Relaxed structures: Ti4AlN3

The amount of W in Ti4AlN3 was varied, by putting it in place of one Al atom in cells of 64 and 32 atoms. In each cell the atoms and the lattice relaxed.

W substituting for Al in Ti4AlN3 (P63/mmc), 12.5% W, relaxed in r2SCAN (our DFT code):
{"group": "P-6m2", "cell": {"a": 5.956, "c": 23.448}, "sites": [["Al", "1f", "2/3", "1/3", 0.5], ["Al", "3j", 0.5036, 0.0072, 0], ["Al", "3k", 0.1667, 0.3333, 0.5], ["N", "2g", 0, 0, 0.3555], ["N", "2h", "1/3", "2/3", 0.2506], ["N", "2i", "2/3", "1/3", 0.1462], ["N", "6n", 0.1672, 0.3345, 0.1454], ["N", "6n", 0.3333, 0.1666, 0.2505], ["N", "6n", 0.5, 0, 0.3555], ["Ti", "2g", 0, 0, 0.1968], ["Ti", "2h", "1/3", "2/3", 0.0959], ["Ti", "2h", "1/3", "2/3", 0.4044], ["Ti", "2i", "2/3", "1/3", 0.3041], ["Ti", "6n", 0.1666, 0.3332, 0.304], ["Ti", "6n", 0.3314, 0.1657, 0.0961], ["Ti", "6n", 0.3334, 0.1667, 0.4044], ["Ti", "6n", 0.5001, 0.0001, 0.1969], ["W", "1a", 0, 0, 0]]}

W substituting for Al in Ti4AlN3 (P63/mmc), 12.5% W, relaxed in PBEsol (our DFT code):
{"group": "P-6m2", "cell": {"a": 5.921, "c": 23.3}, "sites": [["Al", "1f", "2/3", "1/3", 0.5], ["Al", "3j", 0.503, 0.006, 0], ["Al", "3k", 0.1667, 0.3334, 0.5], ["N", "2g", 0, 0, 0.3557], ["N", "2h", "1/3", "2/3", 0.2505], ["N", "2i", "2/3", "1/3", 0.1458], ["N", "6n", 0.1672, 0.3345, 0.1451], ["N", "6n", 0.3333, 0.1666, 0.2505], ["N", "6n", 0.5, 0, 0.3557], ["Ti", "2g", 0, 0, 0.1968], ["Ti", "2h", "1/3", "2/3", 0.0964], ["Ti", "2h", "1/3", "2/3", 0.404], ["Ti", "2i", "2/3", "1/3", 0.304], ["Ti", "6n", 0.1667, 0.3333, 0.3039], ["Ti", "6n", 0.3313, 0.1656, 0.0965], ["Ti", "6n", 0.3334, 0.1667, 0.404], ["Ti", "6n", 0.5, 0, 0.197], ["W", "1a", 0, 0, 0]]}

W substituting for Al in Ti4AlN3 (P63/mmc), 12.5% W, relaxed in BEEF-vdW (VASP):
{"group": "P-6m2", "cell": {"a": 5.987, "c": 23.539}, "sites": [["Al", "1f", "2/3", "1/3", 0.5], ["Al", "3j", 0.503, 0.006, 0], ["Al", "3k", 0.1666, 0.3333, 0.5], ["N", "2g", 0, 0, 0.3559], ["N", "2h", "1/3", "2/3", 0.2506], ["N", "2i", "2/3", "1/3", 0.1458], ["N", "6n", 0.1672, 0.3345, 0.1451], ["N", "6n", 0.3333, 0.1666, 0.2505], ["N", "6n", 0.5, 0, 0.3559], ["Ti", "2g", 0, 0, 0.1967], ["Ti", "2h", "1/3", "2/3", 0.0956], ["Ti", "2h", "1/3", "2/3", 0.4047], ["Ti", "2i", "2/3", "1/3", 0.3043], ["Ti", "6n", 0.1666, 0.3333, 0.3041], ["Ti", "6n", 0.3315, 0.1657, 0.0959], ["Ti", "6n", 0.3334, 0.1667, 0.4048], ["Ti", "6n", 0.5, 0, 0.1969], ["W", "1a", 0, 0, 0]]}

W substituting for Al in Ti4AlN3 (P63/mmc), 12.5% W, relaxed in r2SCAN+SOC (our DFT code):
{"group": "P-6m2", "cell": {"a": 5.956, "c": 23.448}, "sites": [["Al", "1f", "2/3", "1/3", 0.5], ["Al", "3j", 0.5035, 0.007, 0], ["Al", "3k", 0.1667, 0.3334, 0.5], ["N", "2g", 0, 0, 0.3555], ["N", "2h", "1/3", "2/3", 0.2506], ["N", "2i", "2/3", "1/3", 0.1461], ["N", "6n", 0.1672, 0.3345, 0.1454], ["N", "6n", 0.3333, 0.1666, 0.2505], ["N", "6n", 0.5, 0, 0.3554], ["Ti", "2g", 0, 0, 0.1968], ["Ti", "2h", "1/3", "2/3", 0.0959], ["Ti", "2h", "1/3", "2/3", 0.4045], ["Ti", "2i", "2/3", "1/3", 0.3041], ["Ti", "6n", 0.1666, 0.3333, 0.304], ["Ti", "6n", 0.3315, 0.1657, 0.0961], ["Ti", "6n", 0.3334, 0.1667, 0.4045], ["Ti", "6n", 0.5001, 0.0001, 0.1969], ["W", "1a", 0, 0, 0]]}

W substituting for Al in Ti4AlN3 (P63/mmc), 12.5% W, relaxed in HSE06 (our DFT code):
{"group": "P-6m2", "cell": {"a": 5.923, "c": 23.333}, "sites": [["Al", "1f", "2/3", "1/3", 0.5], ["Al", "3j", 0.5032, 0.0064, 0], ["Al", "3k", 0.1666, 0.3333, 0.5], ["N", "2g", 0, 0, 0.3555], ["N", "2h", "1/3", "2/3", 0.2505], ["N", "2i", "2/3", "1/3", 0.1464], ["N", "6n", 0.1674, 0.3349, 0.1456], ["N", "6n", 0.3338, 0.1669, 0.2506], ["N", "6n", 0.5, 0, 0.3555], ["Ti", "2g", 0, 0, 0.1963], ["Ti", "2h", "1/3", "2/3", 0.0962], ["Ti", "2h", "1/3", "2/3", 0.4045], ["Ti", "2i", "2/3", "1/3", 0.3046], ["Ti", "6n", 0.1667, 0.3333, 0.3043], ["Ti", "6n", 0.3319, 0.1659, 0.0962], ["Ti", "6n", 0.3335, 0.1668, 0.4046], ["Ti", "6n", 0.5, 0, 0.1968], ["W", "1a", 0, 0, 0]]}

W substituting for Al in Ti4AlN3 (P63/mmc), 25% W, relaxed in r2SCAN (our DFT code):
{"group": "Amm2", "cell": {"a": 47.057, "b": 2.982, "c": 5.134}, "sites": [["Al", "2a", 0, 0, 0.673], ["Al", "4c", 0.2491, 0, 0.343], ["N", "4c", 0.0721, 0, 0.3408], ["N", "4c", 0.1245, 0, 0.008], ["N", "4c", 0.177, 0, 0.6754], ["N", "4c", 0.3212, 0, 0.6752], ["N", "4c", 0.3735, 0, 0.0075], ["N", "4c", 0.4257, 0, 0.3404], ["Ti", "4c", 0.0476, 0, 0.0073], ["Ti", "4c", 0.0978, 0, 0.6747], ["Ti", "4c", 0.1513, 0, 0.3415], ["Ti", "4c", 0.2014, 0, 0.009], ["Ti", "4c", 0.2966, 0, 0.0086], ["Ti", "4c", 0.3469, 0, 0.3414], ["Ti", "4c", 0.4004, 0, 0.6718], ["Ti", "4c", 0.4509, 0, 0.0105], ["W", "2b", 0.5, 0, 0.5318]]}

W substituting for Al in Ti4AlN3 (P63/mmc), 25% W, relaxed in PBEsol (our DFT code):
{"group": "Amm2", "cell": {"a": 46.773, "b": 2.962, "c": 5.103}, "sites": [["Al", "2a", 0, 0, 0.6731], ["Al", "4c", 0.2491, 0, 0.3431], ["N", "4c", 0.072, 0, 0.3409], ["N", "4c", 0.1246, 0, 0.0081], ["N", "4c", 0.1771, 0, 0.6755], ["N", "4c", 0.3211, 0, 0.6754], ["N", "4c", 0.3735, 0, 0.0076], ["N", "4c", 0.4259, 0, 0.3403], ["Ti", "4c", 0.0478, 0, 0.0074], ["Ti", "4c", 0.0978, 0, 0.6747], ["Ti", "4c", 0.1513, 0, 0.3416], ["Ti", "4c", 0.2013, 0, 0.0091], ["Ti", "4c", 0.2969, 0, 0.0089], ["Ti", "4c", 0.3469, 0, 0.3415], ["Ti", "4c", 0.4004, 0, 0.6721], ["Ti", "4c", 0.4507, 0, 0.0093], ["W", "2b", 0.5, 0, 0.5308]]}

W substituting for Al in Ti4AlN3 (P63/mmc), 25% W, relaxed in BEEF-vdW (VASP):
{"group": "Amm2", "cell": {"a": 47.261, "b": 2.996, "c": 5.16}, "sites": [["Al", "2a", 0, 0, 0.673], ["Al", "4c", 0.249, 0, 0.343], ["N", "4c", 0.0719, 0, 0.3409], ["N", "4c", 0.1245, 0, 0.0081], ["N", "4c", 0.1771, 0, 0.6753], ["N", "4c", 0.3208, 0, 0.6753], ["N", "4c", 0.3733, 0, 0.0075], ["N", "4c", 0.4257, 0, 0.3402], ["Ti", "4c", 0.0475, 0, 0.0074], ["Ti", "4c", 0.0977, 0, 0.6747], ["Ti", "4c", 0.1513, 0, 0.3414], ["Ti", "4c", 0.2015, 0, 0.0089], ["Ti", "4c", 0.2963, 0, 0.0089], ["Ti", "4c", 0.3466, 0, 0.3415], ["Ti", "4c", 0.4003, 0, 0.6717], ["Ti", "4c", 0.4508, 0, 0.01], ["W", "2b", 0.5, 0, 0.5325]]}

W substituting for Al in Ti4AlN3 (P63/mmc), 25% W, relaxed in r2SCAN+SOC (our DFT code):
{"group": "Amm2", "cell": {"a": 47.075, "b": 2.98, "c": 5.133}, "sites": [["Al", "2a", 0, 0, 0.6728], ["Al", "4c", 0.2491, 0, 0.3427], ["N", "4c", 0.0721, 0, 0.3406], ["N", "4c", 0.1245, 0, 0.0077], ["N", "4c", 0.1769, 0, 0.675], ["N", "4c", 0.3211, 0, 0.6751], ["N", "4c", 0.3734, 0, 0.0077], ["N", "4c", 0.4257, 0, 0.3412], ["Ti", "4c", 0.0476, 0, 0.0071], ["Ti", "4c", 0.0978, 0, 0.6745], ["Ti", "4c", 0.1513, 0, 0.3411], ["Ti", "4c", 0.2014, 0, 0.0086], ["Ti", "4c", 0.2966, 0, 0.0083], ["Ti", "4c", 0.3468, 0, 0.3414], ["Ti", "4c", 0.4004, 0, 0.6727], ["Ti", "4c", 0.4508, 0, 0.0109], ["W", "2b", 0.5, 0, 0.5334]]}

W substituting for Al in Ti4AlN3 (P63/mmc), 25% W, relaxed in HSE06 (our DFT code):
{"group": "Amm2", "cell": {"a": 46.756, "b": 2.968, "c": 5.112}, "sites": [["Al", "2b", 0.5, 0, 0.3361], ["Al", "4c", 0.251, 0, 0.6661], ["N", "4c", 0.0744, 0, 0.6688], ["N", "4c", 0.1267, 0, 0.0016], ["N", "4c", 0.1789, 0, 0.3341], ["N", "4c", 0.3231, 0, 0.3338], ["N", "4c", 0.3755, 0, 0.0011], ["N", "4c", 0.4279, 0, 0.6684], ["Ti", "4c", 0.0491, 0, 0.9988], ["Ti", "4c", 0.0995, 0, 0.3377], ["Ti", "4c", 0.1534, 0, 0.6684], ["Ti", "4c", 0.2035, 0, 0.9999], ["Ti", "4c", 0.2986, 0, 0.0001], ["Ti", "4c", 0.3485, 0, 0.6679], ["Ti", "4c", 0.4025, 0, 0.3346], ["Ti", "4c", 0.4524, 0, 0.0018], ["W", "2a", 0, 0, 0.4736]]}
